CaLaCoGa (F-43m)

CaLaCoGa was modelled from CaLaCuGa (F-43m) by replacing Cu by Co.

Method
We optimised the atoms and lattice with plane-wave r2SCAN in our DFT code, keeping the symmetry. For comparison we relaxed it with the hybrid HSE06 (our DFT code) and PBEsol (our DFT code).

Computing times, on virtual CPUs of a shared AMD EPYC server
Method | k-points | One run
r2SCAN (our DFT code) | 9×9×9 | 52 s on 1 CPU
PBEsol (our DFT code) | 9×9×9 | 29 s on 1 CPU
mBEEF (VASP) | 9×9×9 | not given
rSCAN (GPAW) | 9×9×9 | not given
HSE06 (our DFT code) | 7×7×7 | 80 s on 6 CPUs
HSEsol (our DFT code) | 7×7×7 | 74 s on 6 CPUs
PBEsol+DMFT (w2dynamics) | 14×14×14 | not given
One run is the wall time to compute the 4-atom cell from scratch, at fixed geometry with those k-points, plus any analysis of its bands, orbitals and charges, which differs between methods. DMFT's k-points and times are for primitive cells, which can have fewer atoms, and one run covers its bands and all the iterations of its loop.

r2SCAN tends to overstate a metal's moments. HSE06 tends to make a metal's bands too wide and its moments too large, so a GGA is often nearer to measurement. The density of states is a broadened average over interpolated bands, and can be 20% or more from the value at the Fermi level itself. Bulk CaLaCoGa was computed with parallel spins. At its relaxed geometry under PBEsol, the lower of two antiparallel starts ends about 20 meV per magnetic atom lower, so the moment, gap and stability given are not the ground state's. That test may not hold for r2SCAN, which finds much larger moments.

Structure
The crystal is cubic (F-43m). Its primitive cell in POSCAR format:
CaLaCoGa
1.0
0 3.6544 3.6544
3.6544 0 3.6544
3.6544 3.6544 0
Ca Co Ga La
1 1 1 1
Direct
0 0 0
0.75 0.75 0.75
0.25 0.25 0.25
0.5 0.5 0.5

Stability
At 0 K, r2SCAN finds no imaginary vibration at the zone centre.

Properties
Property | r2SCAN | HSE06 | PBEsol
Formation energy (eV/atom) | −0.179 | −0.351 | −0.068
Spin moment per atom (μB) | 0.32 | 0.40 | 0.20
Volume per atom (Å³) | 24.40 | 25.32 | 22.16
Bulk modulus (GPa) | n/a | 47 | 49
Density of states at E_F (states/eV per atom) | 0.63 | 0.45 | 0.90
Shear modulus (GPa) | n/a | 29 | 19

It has no band gap in r2SCAN, and the states at the Fermi level are mainly Ga p and La d. It has none in HSE06 or HSEsol either. LDA in the program VASP disagrees on the spin moment per atom, giving 0.00 μB. Dynamical mean-field theory (PBEsol+DMFT in w2dynamics; U = 7.3 eV and J = 0.88 eV on Co d; no 4f states) describes the paramagnet at 600 K. Such results depend on U and J. The paramagnet is a bad metal, in which d electrons of Co scatter too strongly to form quasiparticles, so it has no mass enhancement. It has unscreened d moments of up to 1.6 μB.